Relaxed structures: Hf4WSi5

Hydrostatic pressure was applied to Hf4WSi5. The atoms and the lattice relaxed at each pressure.

Hf4WSi5 (R-3m), unstable to distortion according to a learned potential, relaxed in PBEsol (VASP):
{"group": "R-3m", "cell": {"a": 3.703, "c": 45.248}, "sites": [["Hf", "6c", 0, 0, 0.1037], ["Hf", "6c", 0, 0, 0.2989], ["Si", "3a", 0, 0, 0], ["Si", "6c", 0, 0, 0.1951], ["Si", "6c", 0, 0, 0.4025], ["W", "3b", 0, 0, 0.5]]}

Hf4WSi5 (R-3m), unstable to distortion according to a learned potential, relaxed in PW91 (SIESTA):
{"group": "R-3m", "cell": {"a": 3.746, "c": 45.808}, "sites": [["Hf", "6c", 0, 0, 0.1036], ["Hf", "6c", 0, 0, 0.2989], ["Si", "3a", 0, 0, 0], ["Si", "6c", 0, 0, 0.1952], ["Si", "6c", 0, 0, 0.4025], ["W", "3b", 0, 0, 0.5]]}

Hf4WSi5 (R-3m), at 3 GPa, relaxed in PBEsol (VASP):
{"group": "R-3m", "cell": {"a": 3.677, "c": 44.952}, "sites": [["Hf", "6c", 0, 0, 0.1036], ["Hf", "6c", 0, 0, 0.2989], ["Si", "3a", 0, 0, 0], ["Si", "6c", 0, 0, 0.1952], ["Si", "6c", 0, 0, 0.4024], ["W", "3b", 0, 0, 0.5]]}

Hf4WSi5 (R-3m), at 3 GPa, relaxed in PW91 (SIESTA):
{"group": "R-3m", "cell": {"a": 3.718, "c": 45.489}, "sites": [["Hf", "6c", 0, 0, 0.1035], ["Hf", "6c", 0, 0, 0.299], ["Si", "3a", 0, 0, 0], ["Si", "6c", 0, 0, 0.1953], ["Si", "6c", 0, 0, 0.4024], ["W", "3b", 0, 0, 0.5]]}

Hf4WSi5 (R-3m), at 6 GPa, relaxed in PBEsol (VASP):
{"group": "R-3m", "cell": {"a": 3.654, "c": 44.676}, "sites": [["Hf", "6c", 0, 0, 0.1035], ["Hf", "6c", 0, 0, 0.299], ["Si", "3a", 0, 0, 0], ["Si", "6c", 0, 0, 0.1953], ["Si", "6c", 0, 0, 0.4024], ["W", "3b", 0, 0, 0.5]]}

Hf4WSi5 (R-3m), at 6 GPa, relaxed in PW91 (SIESTA):
{"group": "R-3m", "cell": {"a": 3.693, "c": 45.208}, "sites": [["Hf", "6c", 0, 0, 0.1035], ["Hf", "6c", 0, 0, 0.299], ["Si", "3a", 0, 0, 0], ["Si", "6c", 0, 0, 0.1954], ["Si", "6c", 0, 0, 0.4023], ["W", "3b", 0, 0, 0.5]]}

Hf4WSi5 (R-3m), at 9 GPa, relaxed in PBEsol (VASP):
{"group": "R-3m", "cell": {"a": 3.632, "c": 44.419}, "sites": [["Hf", "6c", 0, 0, 0.1035], ["Hf", "6c", 0, 0, 0.299], ["Si", "3a", 0, 0, 0], ["Si", "6c", 0, 0, 0.1954], ["Si", "6c", 0, 0, 0.4023], ["W", "3b", 0, 0, 0.5]]}

Hf4WSi5 (R-3m), at 9 GPa, relaxed in PW91 (SIESTA):
{"group": "R-3m", "cell": {"a": 3.67, "c": 44.944}, "sites": [["Hf", "6c", 0, 0, 0.1034], ["Hf", "6c", 0, 0, 0.299], ["Si", "3a", 0, 0, 0], ["Si", "6c", 0, 0, 0.1955], ["Si", "6c", 0, 0, 0.4023], ["W", "3b", 0, 0, 0.5]]}

Hf4WSi5 (R-3m), at 12 GPa, relaxed in PBEsol (VASP):
{"group": "R-3m", "cell": {"a": 3.612, "c": 44.173}, "sites": [["Hf", "6c", 0, 0, 0.1034], ["Hf", "6c", 0, 0, 0.299], ["Si", "3a", 0, 0, 0], ["Si", "6c", 0, 0, 0.1955], ["Si", "6c", 0, 0, 0.4023], ["W", "3b", 0, 0, 0.5]]}

Hf4WSi5 (R-3m), at 12 GPa, relaxed in r2SCAN (VASP):
{"group": "R-3m", "cell": {"a": 3.635, "c": 44.472}, "sites": [["Hf", "6c", 0, 0, 0.1036], ["Hf", "6c", 0, 0, 0.2989], ["Si", "3a", 0, 0, 0], ["Si", "6c", 0, 0, 0.1954], ["Si", "6c", 0, 0, 0.4024], ["W", "3b", 0, 0, 0.5]]}

Hf4WSi5 (R-3m), at 12 GPa, relaxed in PW91 (SIESTA):
{"group": "R-3m", "cell": {"a": 3.648, "c": 44.694}, "sites": [["Hf", "6c", 0, 0, 0.1033], ["Hf", "6c", 0, 0, 0.299], ["Si", "3a", 0, 0, 0], ["Si", "6c", 0, 0, 0.1956], ["Si", "6c", 0, 0, 0.4022], ["W", "3b", 0, 0, 0.5]]}
